Relaxed structures: Hf2TiO6

Films of Hf2TiO6 with (001) faces were cut to different thicknesses. Each has the bulk's composition, and bare surfaces. The in-plane lattice was held at the bulk's, and all atoms relaxed.

Hf2TiO6 (P42/mnm), relaxed in r2SCAN+D3(BJ):
{"group": "P4_2/mnm", "cell": {"a": 4.744, "c": 9.388}, "sites": [["Hf", "4e", 0, 0, 0.3328], ["O", "4f", 0.2046, 0.7954, 0.5], ["O", "8j", 0.1912, 0.8088, 0.1588], ["Ti", "2a", 0, 0, 0]]}

The (001) surface of Hf2TiO6 (P42/mnm), 4.7 Å film, relaxed in HSE06:
9
Lattice="4.7515 0 0 0 4.7515 0 0 0 16.1329" pbc="T T F"
O 3.788 0.963 6.631
Hf 2.376 2.376 6.616
O 0.963 3.788 6.631
Ti 0 0 8.066
O 1.444 1.444 8.066
O 3.307 3.307 8.066
O 3.788 0.963 9.502
Hf 2.376 2.376 9.516
O 0.963 3.788 9.502

The (001) surface of Hf2TiO6 (P42/mnm), 4.7 Å film, relaxed in PBEsol:
9
Lattice="4.7482 0 0 0 4.7482 0 0 0 16.1329" pbc="T T F"
O 3.786 0.962 6.632
Hf 2.374 2.374 6.616
O 0.962 3.786 6.632
Ti 0 0 8.066
O 1.445 1.445 8.066
O 3.303 3.303 8.066
O 3.786 0.962 9.501
Hf 2.374 2.374 9.517
O 0.962 3.786 9.501

The (001) surface of Hf2TiO6 (P42/mnm), 4.7 Å film, relaxed in r2SCAN:
9
Lattice="4.7517 0 0 0 4.7517 0 0 0 16.1329" pbc="T T F"
O 3.788 0.963 6.624
Hf 2.376 2.376 6.613
O 0.963 3.788 6.624
Ti 0 0 8.066
O 1.446 1.446 8.066
O 3.306 3.306 8.066
O 3.788 0.963 9.509
Hf 2.376 2.376 9.52
O 0.963 3.788 9.509

The (001) surface of Hf2TiO6 (P42/mnm), 4.7 Å film, relaxed in r2SCAN+D3(BJ):
9
Lattice="4.7443 0 0 0 4.7443 0 0 0 16.1329" pbc="T T F"
O 3.783 0.961 6.622
Hf 2.372 2.372 6.612
O 0.961 3.783 6.622
Ti 0 0 8.066
O 1.443 1.443 8.066
O 3.301 3.301 8.066
O 3.783 0.961 9.511
Hf 2.372 2.372 9.521
O 0.961 3.783 9.511

The (001) surface of Hf2TiO6 (P42/mnm), 9.4 Å film, relaxed in HSE06:
18
Lattice="4.7515 0 0 0 4.7515 0 0 0 20.8152" pbc="T T F"
O 3.796 0.956 6.49
O 0.956 3.796 6.49
Hf 2.376 2.376 6.775
Ti 0 0 7.715
O 1.393 1.393 8.073
O 3.358 3.358 8.073
O 3.811 0.941 9.489
O 0.941 3.811 9.489
Hf 2.376 2.376 9.861
Hf 0 0 10.954
O 1.435 1.435 11.326
O 3.316 3.316 11.326
O 3.769 0.983 12.743
O 0.983 3.769 12.743
Ti 2.376 2.376 13.1
Hf 0 0 14.04
O 1.42 1.42 14.325
O 3.332 3.332 14.325

The (001) surface of Hf2TiO6 (P42/mnm), 9.4 Å film, relaxed in PBEsol:
18
Lattice="4.7482 0 0 0 4.7482 0 0 0 20.8152" pbc="T T F"
O 3.789 0.96 6.488
O 0.96 3.789 6.488
Hf 2.374 2.374 6.797
Ti 0 0 7.715
O 1.39 1.39 8.093
O 3.358 3.358 8.093
O 3.802 0.946 9.484
O 0.946 3.802 9.484
Hf 2.374 2.374 9.878
Hf 0 0 10.937
O 1.428 1.428 11.331
O 3.321 3.321 11.331
O 3.764 0.984 12.722
O 0.984 3.764 12.722
Ti 2.374 2.374 13.1
Hf 0 0 14.018
O 1.415 1.415 14.327
O 3.334 3.334 14.327

The (001) surface of Hf2TiO6 (P42/mnm), 9.4 Å film, relaxed in r2SCAN:
18
Lattice="4.7517 0 0 0 4.7517 0 0 0 20.8152" pbc="T T F"
O 3.793 0.959 6.477
O 0.959 3.793 6.477
Hf 2.376 2.376 6.776
Ti 0 0 7.711
O 1.393 1.393 8.077
O 3.358 3.358 8.077
O 3.808 0.944 9.488
O 0.944 3.808 9.488
Hf 2.376 2.376 9.866
Hf 0 0 10.949
O 1.432 1.432 11.327
O 3.32 3.32 11.327
O 3.769 0.983 12.738
O 0.983 3.769 12.738
Ti 2.376 2.376 13.105
Hf 0 0 14.04
O 1.417 1.417 14.338
O 3.335 3.335 14.338

The (001) surface of Hf2TiO6 (P42/mnm), 9.4 Å film, relaxed in r2SCAN+D3(BJ):
18
Lattice="4.7443 0 0 0 4.7443 0 0 0 20.8152" pbc="T T F"
O 3.787 0.957 6.48
O 0.957 3.787 6.48
Hf 2.372 2.372 6.779
Ti 0 0 7.717
O 1.391 1.391 8.083
O 3.353 3.353 8.083
O 3.802 0.942 9.487
O 0.942 3.802 9.487
Hf 2.372 2.372 9.866
Hf 0 0 10.95
O 1.43 1.43 11.328
O 3.314 3.314 11.328
O 3.763 0.981 12.733
O 0.981 3.763 12.733
Ti 2.372 2.372 13.098
Hf 0 0 14.036
O 1.415 1.415 14.335
O 3.329 3.329 14.335

The (001) surface of Hf2TiO6 (P42/mnm), 14.0 Å film, relaxed in HSE06:
27
Lattice="4.7515 0 0 0 4.7515 0 0 0 25.4975" pbc="T T F"
O 3.801 0.951 6.525
O 0.951 3.801 6.525
Hf 2.376 2.376 6.708
Ti 0 0 7.793
O 1.411 1.411 8.041
O 3.34 3.34 8.041
O 3.832 0.919 9.519
O 0.919 3.832 9.519
Hf 2.376 2.376 9.727
Hf 0 0 11.125
O 1.466 1.466 11.276
O 3.285 3.285 11.276
O 3.774 0.977 12.749
Ti 2.376 2.376 12.749
O 0.977 3.774 12.749
O 1.466 1.466 14.222
O 3.285 3.285 14.222
Hf 0 0 14.373
Hf 2.376 2.376 15.771
O 3.832 0.919 15.978
O 0.919 3.832 15.978
O 1.411 1.411 17.457
O 3.34 3.34 17.457
Ti 0 0 17.705
Hf 2.376 2.376 18.79
O 3.801 0.951 18.973
O 0.951 3.801 18.973

The (001) surface of Hf2TiO6 (P42/mnm), 14.0 Å film, relaxed in PBEsol:
27
Lattice="4.7482 0 0 0 4.7482 0 0 0 25.4975" pbc="T T F"
O 3.796 0.952 6.533
O 0.952 3.796 6.533
Hf 2.374 2.374 6.73
Ti 0 0 7.805
O 1.41 1.41 8.063
O 3.338 3.338 8.063
O 3.827 0.921 9.528
O 0.921 3.827 9.528
Hf 2.374 2.374 9.742
Hf 0 0 11.125
O 1.46 1.46 11.28
O 3.288 3.288 11.28
O 3.773 0.975 12.749
Ti 2.374 2.374 12.749
O 0.975 3.773 12.749
O 1.46 1.46 14.218
O 3.288 3.288 14.218
Hf 0 0 14.373
Hf 2.374 2.374 15.755
O 3.827 0.921 15.97
O 0.921 3.827 15.97
O 1.41 1.41 17.434
O 3.338 3.338 17.434
Ti 0 0 17.693
Hf 2.374 2.374 18.768
O 3.796 0.952 18.965
O 0.952 3.796 18.965

The (001) surface of Hf2TiO6 (P42/mnm), 14.0 Å film, relaxed in r2SCAN:
27
Lattice="4.7517 0 0 0 4.7517 0 0 0 25.4975" pbc="T T F"
O 3.799 0.953 6.509
O 0.953 3.799 6.509
Hf 2.376 2.376 6.703
Ti 0 0 7.787
O 1.412 1.412 8.04
O 3.34 3.34 8.04
O 3.83 0.922 9.518
O 0.922 3.83 9.518
Hf 2.376 2.376 9.726
Hf 0 0 11.12
O 1.462 1.462 11.27
O 3.289 3.289 11.27
O 3.776 0.976 12.749
Ti 2.376 2.376 12.749
O 0.976 3.776 12.749
O 1.462 1.462 14.228
O 3.289 3.289 14.228
Hf 0 0 14.377
Hf 2.376 2.376 15.772
O 3.83 0.922 15.979
O 0.922 3.83 15.979
O 1.412 1.412 17.457
O 3.34 3.34 17.457
Ti 0 0 17.711
Hf 2.376 2.376 18.794
O 3.799 0.953 18.988
O 0.953 3.799 18.988

The (001) surface of Hf2TiO6 (P42/mnm), 14.0 Å film, relaxed in r2SCAN+D3(BJ):
27
Lattice="4.7443 0 0 0 4.7443 0 0 0 25.4975" pbc="T T F"
O 3.793 0.951 6.516
O 0.951 3.793 6.516
Hf 2.372 2.372 6.71
Ti 0 0 7.797
O 1.409 1.409 8.049
O 3.335 3.335 8.049
O 3.824 0.92 9.522
O 0.92 3.824 9.522
Hf 2.372 2.372 9.73
Hf 0 0 11.123
O 1.459 1.459 11.273
O 3.285 3.285 11.273
O 3.77 0.975 12.749
Ti 2.372 2.372 12.749
O 0.975 3.77 12.749
O 1.459 1.459 14.225
O 3.285 3.285 14.225
Hf 0 0 14.374
Hf 2.372 2.372 15.768
O 3.824 0.92 15.976
O 0.92 3.824 15.976
O 1.409 1.409 17.449
O 3.335 3.335 17.449
Ti 0 0 17.701
Hf 2.372 2.372 18.788
O 3.793 0.951 18.982
O 0.951 3.793 18.982

The (001) surface of Hf2TiO6 (P42/mnm), 18.7 Å film, relaxed in HSE06:
36
Lattice="4.7515 0 0 0 4.7515 0 0 0 30.1798" pbc="T T F"
O 3.8 0.952 6.501
O 0.952 3.8 6.501
Hf 2.376 2.376 6.717
Ti 0 0 7.754
O 1.406 1.406 8.039
O 3.345 3.345 8.039
O 3.826 0.925 9.495
O 0.925 3.826 9.495
Hf 2.376 2.376 9.756
Hf 0 0 11.053
O 1.459 1.459 11.282
O 3.292 3.292 11.282
O 3.775 0.977 12.723
O 0.977 3.775 12.723
Ti 2.376 2.376 12.828
Hf 0 0 14.234
O 1.476 1.476 14.252
O 3.276 3.276 14.252
O 3.852 0.9 15.928
Hf 2.376 2.376 15.946
O 0.9 3.852 15.928
Ti 0 0 17.352
O 1.399 1.399 17.457
O 3.352 3.352 17.457
O 3.835 0.916 18.898
O 0.916 3.835 18.898
Hf 2.376 2.376 19.126
Hf 0 0 20.424
O 1.451 1.451 20.684
O 3.301 3.301 20.684
O 3.782 0.97 22.141
O 0.97 3.782 22.141
Ti 2.376 2.376 22.425
Hf 0 0 23.463
O 1.424 1.424 23.679
O 3.328 3.328 23.679

The (001) surface of Hf2TiO6 (P42/mnm), 18.7 Å film, relaxed in PBEsol:
36
Lattice="4.7482 0 0 0 4.7482 0 0 0 30.1798" pbc="T T F"
O 3.794 0.954 6.514
O 0.954 3.794 6.514
Hf 2.374 2.374 6.75
Ti 0 0 7.77
O 1.404 1.404 8.072
O 3.344 3.344 8.072
O 3.819 0.929 9.508
O 0.929 3.819 9.508
Hf 2.374 2.374 9.785
Hf 0 0 11.053
O 1.452 1.452 11.297
O 3.296 3.296 11.297
O 3.772 0.976 12.726
O 0.976 3.772 12.726
Ti 2.374 2.374 12.845
Hf 0 0 14.229
O 1.47 1.47 14.263
O 3.278 3.278 14.263
O 3.844 0.904 15.916
O 0.904 3.844 15.916
Hf 2.374 2.374 15.951
Ti 0 0 17.335
O 1.398 1.398 17.454
O 3.35 3.35 17.454
O 3.826 0.922 18.883
O 0.922 3.826 18.883
Hf 2.374 2.374 19.127
Hf 0 0 20.395
O 1.445 1.445 20.671
O 3.303 3.303 20.671
O 3.778 0.97 22.108
O 0.97 3.778 22.108
Ti 2.374 2.374 22.41
Hf 0 0 23.43
O 1.42 1.42 23.666
O 3.328 3.328 23.666

The (001) surface of Hf2TiO6 (P42/mnm), 18.7 Å film, relaxed in r2SCAN:
36
Lattice="4.7517 0 0 0 4.7517 0 0 0 30.1798" pbc="T T F"
O 3.797 0.955 6.482
O 0.955 3.797 6.482
Hf 2.376 2.376 6.711
Ti 0 0 7.744
O 1.406 1.406 8.037
O 3.345 3.345 8.037
O 3.824 0.928 9.491
O 0.928 3.824 9.491
Hf 2.376 2.376 9.755
Hf 0 0 11.043
O 1.455 1.455 11.275
O 3.297 3.297 11.275
O 3.776 0.976 12.719
O 0.976 3.776 12.719
Ti 2.376 2.376 12.83
Hf 0 0 14.229
O 1.472 1.472 14.259
O 3.28 3.28 14.259
O 3.847 0.904 15.921
O 0.904 3.847 15.921
Hf 2.376 2.376 15.95
Ti 0 0 17.35
O 1.4 1.4 17.461
O 3.352 3.352 17.461
O 3.831 0.921 18.905
O 0.921 3.831 18.905
Hf 2.376 2.376 19.137
Hf 0 0 20.424
O 1.448 1.448 20.689
O 3.304 3.304 20.689
O 3.782 0.97 22.143
O 0.97 3.782 22.143
Ti 2.376 2.376 22.436
Hf 0 0 23.469
O 1.421 1.421 23.698
O 3.33 3.33 23.698

The (001) surface of Hf2TiO6 (P42/mnm), 18.7 Å film, relaxed in r2SCAN+D3(BJ):
36
Lattice="4.7443 0 0 0 4.7443 0 0 0 30.1798" pbc="T T F"
O 3.792 0.953 6.494
O 0.953 3.792 6.494
Hf 2.372 2.372 6.723
Ti 0 0 7.76
O 1.404 1.404 8.051
O 3.34 3.34 8.051
O 3.818 0.926 9.499
O 0.926 3.818 9.499
Hf 2.372 2.372 9.764
Hf 0 0 11.052
O 1.453 1.453 11.283
O 3.292 3.292 11.283
O 3.769 0.975 12.722
O 0.975 3.769 12.722
Ti 2.372 2.372 12.833
Hf 0 0 14.232
O 1.469 1.469 14.261
O 3.275 3.275 14.261
O 3.841 0.903 15.919
Hf 2.372 2.372 15.947
O 0.903 3.841 15.919
Ti 0 0 17.347
O 1.397 1.397 17.458
O 3.347 3.347 17.458
O 3.825 0.92 18.897
O 0.92 3.825 18.897
Hf 2.372 2.372 19.128
Hf 0 0 20.416
O 1.446 1.446 20.681
O 3.299 3.299 20.681
O 3.776 0.968 22.129
O 0.968 3.776 22.129
Ti 2.372 2.372 22.42
Hf 0 0 23.457
O 1.42 1.42 23.686
O 3.325 3.325 23.686
